Computed properties of BeHgMnSe3 (Imm2)

This crystal was derived from BeHgZnTe3 (Imm2; itself made from ZnTe by substitution) by replacing Zn by Cd, then replacing Te by Se, then replacing Cd by Mn.

Structure relaxed by HSE06 in our DFT code. Relaxed separately: r2SCAN (our DFT code).

Computing times, on virtual CPUs of a shared AMD EPYC server
Method | k-points | One run
HSE06 (our DFT code) | 10×10×10 | 3.3 min on 16 CPUs
HSE06 (VASP) | 4×4×4 | not given
r2SCAN (our DFT code) | 10×10×10 | 2.5 min on 4 CPUs
r2SCAN+rVV10 (VASP) | 10×10×10 | not given
PBEsol+DMFT (w2dynamics) | 10×10×10 | not given
One run is the wall time to compute the 6-atom cell from scratch, at fixed geometry with those k-points, plus any analysis of its bands, orbitals and charges, which differs between methods. Semilocal runs correct the energies, forces and stresses of HSE06 (VASP) for a coarse k-mesh, and a single run's time leaves them out. DMFT's k-points and times are for primitive cells, which can have fewer atoms, and one run covers its bands and all the iterations of its loop.

Spin-orbit coupling is left out of the properties listed below, though the crystal holds Hg. The formation energy's elemental references include antiferromagnetic fcc Mn. Bulk BeHgMnSe3 was computed with parallel spins. At its relaxed geometry under PBEsol, the lower of two antiparallel starts ends about 190 meV per magnetic atom lower, so the moment, gap and stability given are not the ground state's.

data_BeHgMnSe3
_symmetry_space_group_name_H-M 'Imm2'
_symmetry_Int_Tables_number 44
_cell_length_a 3.984
_cell_length_b 4.012
_cell_length_c 17.856
_cell_angle_alpha 90
_cell_angle_beta 90
_cell_angle_gamma 90
loop_
_atom_site_label
_atom_site_fract_x
_atom_site_fract_y
_atom_site_fract_z
Be1 0 0 0.5022
Mn1 0 0 0.1573
Se1 0 0.5 0.2439
Se2 0.5 0 0.0674
Se3 0.5 0 0.4376
Hg1 0 0 0.8416

Band gap (eV): HSE06 gives 1.29, r2SCAN gives 0.64
Formation energy (eV/atom): HSE06 gives −0.691, r2SCAN gives −0.637
Spin moment per atom (μB): HSE06 gives 0.83, r2SCAN gives 0.83
Volume per atom (Å³): HSE06 gives 23.79, r2SCAN gives 23.66

In HSE06 the valence edge is mainly Se p; the conduction edge is mainly Se s and Hg s. LDA in the program GPAW disagrees on the band gap, giving 0.00 eV. PBEsol in our DFT code disagrees on the band gap, giving 0.00 eV. r2SCAN-L in the program VASP has no result, as it failed a test of convergence. Dynamical mean-field theory (PBEsol+DMFT in w2dynamics; U = 6 eV and J = 0.76 eV on Mn d; a static U of 3 eV on Se p) describes the paramagnet at 600 K. Such results depend on U and J, and a gap is typically 0.6 eV off. The paramagnet is an insulator, whose gap is set by a wide band with few states. It has a gap of about 1.3 eV and unscreened d moments of up to 4.8 μB.

At 0 K, the machine-learned potential PET-OMat-S finds no imaginary vibration in a supercell of 24 atoms.